Crystal record: Fe7Co5NiPt (Amm2)

Fe7Co5NiPt was built from Fe7Co5Ni2 (Cmmm; itself made from CoFe by substitution) by replacing 50% of the Ni by Pt in an ordered pattern.

How was it computed?
The geometry is from PBE (our DFT code, 420 eV cutoff) under symmetry constraints. Single-point runs followed with optB88-vdW (VASP). Values from the machine-learned potential MACE-MPA-0 follow a separate relaxation.

Computing times, on virtual CPUs of a shared Intel Xeon (Granite Rapids) server
Method | k-points | One run
PBE (our DFT code) | 12×8×8 | 4.6 min on 16 CPUs
optB88-vdW (VASP) | 12×8×8 | not given
MACE-MPA-0 | n/a | under 1 s on 1 CPU
One run is the wall time to compute the 14-atom cell from scratch, at fixed geometry with those k-points, plus any analysis of its bands, orbitals and charges, which differs between methods.

A machine-learned potential finds that this structure, once disturbed, distorts and gains at least 15 meV per atom. The density of states is a broadened average over interpolated bands, and can be 20% or more from the value at the Fermi level itself. The spins were started parallel, and another order may lie lower.

What does the calculation predict?
Property | Method and value
Formation energy (eV/atom) | PBE gives −0.028, MACE-MPA-0 gives −0.030
Spin moment per atom (μB) | PBE gives 2.11, optB88-vdW gives 2.06
Volume per atom (Å³) | PBE gives 11.98, MACE-MPA-0 gives 12.11
Density of states within 0.4 eV of E_F (states/eV per atom) | PBE gives 0.85, optB88-vdW gives 0.95

It has no band gap in PBE.

What is known of its stability?
At 0 K, MACE-MPA-0 finds almost no stiffness against one strain.

Where are the atoms?
The crystal is orthorhombic (Amm2). Its primitive cell in fractional coordinates:
a, b, c = 2.815, 4.097, 14.686 Å; α, β, γ = 81.98°, 90°, 90°
Fe 0 0.7868 0.4264
Fe 0 0.2234 0.5532
Fe 0 0.6336 0.7328
Fe 0 0.0693 0.8613
Fe 0 0.4986 0.0028
Fe 0 0.9292 0.1417
Fe 0 0.362 0.276
Co 0.5 0.1402 0.7195
Co 0.5 0.5669 0.8661
Co 0.5 0.9989 0.0022
Co 0.5 0.4298 0.1404
Co 0.5 0.8589 0.2822
Pt 0.5 0.7068 0.5865
Ni 0.5 0.2956 0.4088